Relaxed structures: Sc2GeTe4

In Sc2GeTe4, every Te atom was replaced by S or Se. Each began in the structure of Sc2GeTe4, and the atoms and the lattice relaxed within its symmetry.

Sc2GeTe4 (C2/m), relaxed in HSE06 (VASP):
{"group": "C2/m", "cell": {"a": 15.513, "b": 4.154, "c": 7.231, "beta": 116.01}, "sites": [["Ge", "2a", 0, 0, 0], ["Sc", "4i", 0.2401, 0.5, 0.7209], ["Te", "4i", 0.1224, 0, 0.4551], ["Te", "4i", 0.1364, 0.5, 0.9797]]}

Sc2GeS4 (C2/m), unstable to distortion according to a learned potential, relaxed in HSE06 (VASP):
{"group": "C2/m", "cell": {"a": 14.024, "b": 3.727, "c": 6.444, "beta": 115.65}, "sites": [["Ge", "2a", 0, 0, 0], ["S", "4i", 0.1316, 0, 0.4528], ["S", "4i", 0.1416, 0.5, 0.9935], ["Sc", "4i", 0.2318, 0.5, 0.7209]]}

Sc2GeSe4 (C2/m), relaxed in HSE06 (VASP):
{"group": "C2/m", "cell": {"a": 14.609, "b": 3.884, "c": 6.729, "beta": 115.74}, "sites": [["Ge", "2a", 0, 0, 0], ["Sc", "4i", 0.2357, 0.5, 0.7216], ["Se", "4i", 0.1284, 0, 0.4547], ["Se", "4i", 0.1393, 0.5, 0.9872]]}

Sc2GeSe4 (C2/m), relaxed in r2SCAN (VASP):
{"group": "C2/m", "cell": {"a": 14.567, "b": 3.89, "c": 6.743, "beta": 115.97}, "sites": [["Ge", "2a", 0, 0, 0], ["Sc", "4i", 0.2353, 0.5, 0.7218], ["Se", "4i", 0.1275, 0, 0.4545], ["Se", "4i", 0.1384, 0.5, 0.9851]]}
